MnIr2Zn (P4/mmm)

MnIr2Zn was derived from CrIr2Zn (P4/mmm) by replacing Cr by Mn.

VASP relaxed the cell in PBEsol, with PBE PAW potentials (Mn_pv, Zn, Ir), a 500 eV cutoff, Gaussian smearing of 0.1 eV. That geometry also served for LDA (Quantum ESPRESSO). A copy was also relaxed with the machine-learned potential MACE-MPA-0.

Computing times, on virtual CPUs of a shared Intel Xeon server
Method | k-points | One run
PBEsol (VASP) | 13×13×5 | not given
LDA (Quantum ESPRESSO) | 13×13×5 | 6.3 min on 2 CPUs
MACE-MPA-0 | n/a | under 1 s on 1 CPU
PBEsol+DMFT (w2dynamics) | 22×22×8 | not given
One run is the wall time to compute the 4-atom cell from scratch, at fixed geometry with those k-points, plus any analysis of its bands, orbitals and charges, which differs between methods. DMFT's k-points and times are for primitive cells, which can have fewer atoms, and one run covers its bands and all the iterations of its loop.

The formation energy's elemental references include antiferromagnetic fcc Mn. Bulk MnIr2Zn was computed with parallel spins. At its relaxed geometry under PBEsol, the lower of two antiparallel starts ends about 180 meV per magnetic atom lower, so the moment, gap and stability given are not the ground state's.

The crystal is tetragonal (P4/mmm). Its primitive cell in JSON:
{"lattice_angstrom": [[2.69, 0.0, 0.0], [0.0, 2.69, 0.0], [0.0, 0.0, 7.1943]], "species": ["Mn", "Zn", "Ir", "Ir"], "fractional": [[0.0, 0.0, 0.0], [0.0, 0.0, 0.5], [0.5, 0.5, 0.2343], [0.5, 0.5, 0.7657]]}

At 0 K, PBEsol finds no imaginary vibration at the zone centre.

Formation energy (eV/atom): PBEsol gives −0.173, MACE-MPA-0 gives −0.181
Spin moment per atom (μB): PBEsol gives 0.18, LDA gives 0.00
Volume per atom (Å³): PBEsol gives 13.01, MACE-MPA-0 gives 13.90
Bulk modulus (GPa): PBEsol gives 264, MACE-MPA-0 gives 193

It has no band gap in PBEsol, and the states at the Fermi level are mainly Mn d and Ir d. With 18×18×7 k-points in place of 13×13×5, PBEsol gives a spin moment per atom of 0.21 μB. r2SCAN in the program GPAW has no result, as it relaxes the crystal to another structure. Dynamical mean-field theory (PBEsol+DMFT in w2dynamics; U = 6 eV and J = 0.76 eV on Mn d) describes the paramagnet at 600 K. Such results depend on U and J. The paramagnet is a metal whose quasiparticles are damped, so its mass enhancement is rough. It has a mass enhancement of 2.4 and unscreened d moments of up to 1.4 μB.